Relaxed structures: SrCaPb2Te4

One point defect at a time was put into SrCaPb2Te4: Te vacancy (next to 1 Ca, 3 Pb and 2 Sr); Pb interstitial; Cu interstitial. The perfect cell has 32 atoms. Its lattice was held, and the atoms relaxed.

A neutral Te vacancy (next to 1 Ca, 3 Pb and 2 Sr) in SrCaPb2Te4 (P2/m), 32-atom cell, relaxed in r2SCAN:
31
Lattice="-5.351 0 -7.5962 8.0201 9.2601 0.0008 8.0201 -9.2601 0.0008" pbc="T T T"
Ca -1.328 -2.297 -7.565
Ca 6.692 -2.333 -7.564
Ca 6.682 2.315 -7.538
Te 7.936 -4.669 -5.697
Te 4.058 -2.359 -5.681
Te -0.084 0.039 -5.698
Te 7.993 -0.008 -5.694
Te 4.042 2.315 -5.687
Te 7.993 4.638 -5.694
Te 4.058 6.989 -5.681
Pb 5.143 -8.965 -3.9
Pb 5.143 -4.925 -3.9
Pb 1.267 -2.298 -3.798
Pb 9.288 -2.332 -3.798
Pb 5.37 0.007 -3.768
Pb 1.355 2.315 -3.8
Pb 9.767 2.315 -3.848
Pb 5.37 4.623 -3.768
Te 6.624 -6.945 -1.853
Te 2.741 -4.645 -1.861
Te 6.614 -2.31 -1.93
Te 10.761 0.015 -1.86
Te 6.669 2.315 -1.936
Te 6.614 6.941 -1.93
Te 2.708 0.039 -1.799
Te 2.708 4.591 -1.799
Ca 4.198 2.315 -0.105
Sr 7.962 -4.541 -0.037
Sr 8.007 -0.009 0.001
Sr 8.007 4.639 0.001
Sr 7.962 9.171 -0.037

A neutral Te vacancy (next to 1 Ca, 3 Pb and 2 Sr) in SrCaPb2Te4 (P2/m), 32-atom cell, relaxed in PBEsol:
31
Lattice="-5.2666 0 -7.498 7.8968 9.135 -0.0014 7.8968 -9.135 -0.0014" pbc="T T T"
Ca -1.301 -2.281 -7.469
Ca 6.595 -2.286 -7.471
Ca 6.575 2.284 -7.456
Te 7.81 -4.597 -5.623
Te 4.005 -2.32 -5.603
Te -0.087 0.03 -5.621
Te 7.877 0.011 -5.613
Te 3.978 2.284 -5.619
Te 7.877 4.556 -5.613
Te 4.005 6.888 -5.603
Pb 5.08 -8.861 -3.864
Pb 5.08 -4.842 -3.864
Pb 1.325 2.284 -3.752
Pb 9.546 2.284 -3.818
Pb 1.274 -2.269 -3.728
Pb 9.171 -2.299 -3.729
Pb 5.282 0.006 -3.726
Pb 5.282 4.561 -3.726
Te 6.502 -2.322 -1.922
Te 6.582 2.284 -1.919
Te 6.502 6.89 -1.922
Te 6.524 -6.851 -1.843
Te 2.691 -4.572 -1.835
Te 2.675 0.031 -1.79
Te 10.588 0.005 -1.836
Te 2.675 4.536 -1.79
Ca 4.117 2.284 -0.087
Sr 7.859 -4.509 -0.019
Sr 7.874 -0.024 -0.007
Sr 7.874 4.592 -0.007
Sr 7.859 9.077 -0.019

A neutral Pb interstitial in SrCaPb2Te4 (P2/m), 32-atom cell, relaxed in r2SCAN:
{"group": "C2/m", "cell": {"a": 16.04, "b": 18.52, "c": 9.292, "beta": 125.17}, "sites": [["Ca", "2c", 0, 0, 0.5], ["Ca", "2d", 0, 0.5, 0.5], ["Ca", "4h", 0, 0.2367, 0.5], ["Pb", "2a", 0, 0, 0], ["Pb", "4g", 0, 0.2471, 0], ["Pb", "4i", 0.0606, 0.5, 0.1956], ["Pb", "8j", 0.2454, 0.1285, 0.0002], ["Sr", "8j", 0.2471, 0.3756, 0.5009], ["Te", "4i", 0.2325, 0, 0.7528], ["Te", "4i", 0.2451, 0.5, 0.7513], ["Te", "8j", 0.002, 0.1215, 0.2531], ["Te", "8j", 0.0115, 0.3572, 0.7408], ["Te", "8j", 0.2487, 0.2473, 0.7483]]}

A neutral Pb interstitial in SrCaPb2Te4 (P2/m), 32-atom cell, relaxed in PBEsol:
{"group": "C2/m", "cell": {"a": 15.794, "b": 18.27, "c": 9.163, "beta": 125.07}, "sites": [["Ca", "2c", 0, 0, 0.5], ["Ca", "2d", 0, 0.5, 0.5], ["Ca", "4h", 0, 0.2352, 0.5], ["Pb", "2a", 0, 0, 0], ["Pb", "4g", 0, 0.2472, 0], ["Pb", "4i", 0.0598, 0.5, 0.1967], ["Pb", "8j", 0.245, 0.1286, 0.0001], ["Sr", "8j", 0.2466, 0.3758, 0.5004], ["Te", "4i", 0.2328, 0, 0.7538], ["Te", "4i", 0.2453, 0.5, 0.752], ["Te", "8j", 0.0021, 0.1211, 0.2524], ["Te", "8j", 0.0119, 0.3562, 0.7394], ["Te", "8j", 0.2485, 0.2473, 0.7481]]}

A neutral Cu interstitial in SrCaPb2Te4 (P2/m), 32-atom cell, relaxed in r2SCAN:
33
Lattice="-5.351 0 -7.5962 8.0201 9.2601 0.0008 8.0201 -9.2601 0.0008" pbc="T T T"
Ca 6.642 -2.315 -7.593
Sr 10.675 0.017 -7.583
Sr 2.655 4.613 -7.584
Cu 1.281 -2.315 -6.442
Te -0.006 -4.588 -5.772
Te -0.006 -0.042 -5.772
Te 4.109 -6.955 -5.676
Te 7.952 -4.634 -5.726
Te 3.937 -2.315 -5.747
Te 7.952 0.004 -5.726
Te 4.109 2.325 -5.676
Te 3.995 6.945 -5.677
Pb 5.362 -4.547 -3.802
Pb 9.32 -2.315 -3.808
Pb 5.362 -0.083 -3.802
Pb -2.648 -0.008 -3.822
Pb 1.341 2.327 -3.842
Pb 9.361 2.303 -3.841
Pb 5.372 4.638 -3.821
Pb 1.313 -2.315 -3.538
Te 6.626 -6.965 -1.957
Te 6.626 2.335 -1.957
Te 2.713 0.032 -1.874
Te 10.784 0.001 -1.926
Te 2.764 4.629 -1.927
Te 10.733 4.598 -1.873
Te 6.606 6.945 -1.862
Te 6.603 -2.315 -1.714
Sr 8.106 -4.762 -0.078
Sr 8.106 0.132 -0.078
Ca 3.863 -2.315 -0.024
Ca 4.04 2.316 -0.02
Ca 12.06 2.315 -0.019

A neutral Cu interstitial in SrCaPb2Te4 (P2/m), 32-atom cell, relaxed in PBEsol:
33
Lattice="-5.2666 0 -7.498 7.8968 9.135 -0.0014 7.8968 -9.135 -0.0014" pbc="T T T"
Ca 6.535 -2.284 -7.49
Sr 10.511 0.022 -7.485
Sr 2.614 4.545 -7.483
Cu 1.267 -2.284 -6.404
Te 7.827 -4.57 -5.65
Te 0.004 -4.519 -5.697
Te 3.867 -2.284 -5.668
Te 0.004 -0.049 -5.697
Te 7.827 0.003 -5.65
Te 4.058 -6.862 -5.593
Te 4.058 2.294 -5.593
Te 3.922 6.851 -5.597
Pb -2.595 -0.025 -3.777
Pb 1.323 2.298 -3.797
Pb 9.22 2.27 -3.798
Pb 5.302 4.593 -3.779
Pb 5.273 -4.492 -3.748
Pb 9.157 -2.284 -3.747
Pb 5.273 -0.076 -3.748
Pb 1.291 -2.284 -3.501
Te 6.52 -6.872 -1.943
Te 10.629 0 -1.915
Te 6.52 2.304 -1.943
Te 10.567 4.521 -1.851
Te 2.732 4.567 -1.914
Te 2.671 0.046 -1.85
Te 6.498 6.851 -1.828
Te 6.5 -2.284 -1.697
Sr 7.993 -4.708 -0.085
Sr 7.993 0.14 -0.085
Ca 3.785 -2.284 -0.026
Ca 3.983 2.287 -0.017
Ca 11.88 2.281 -0.018
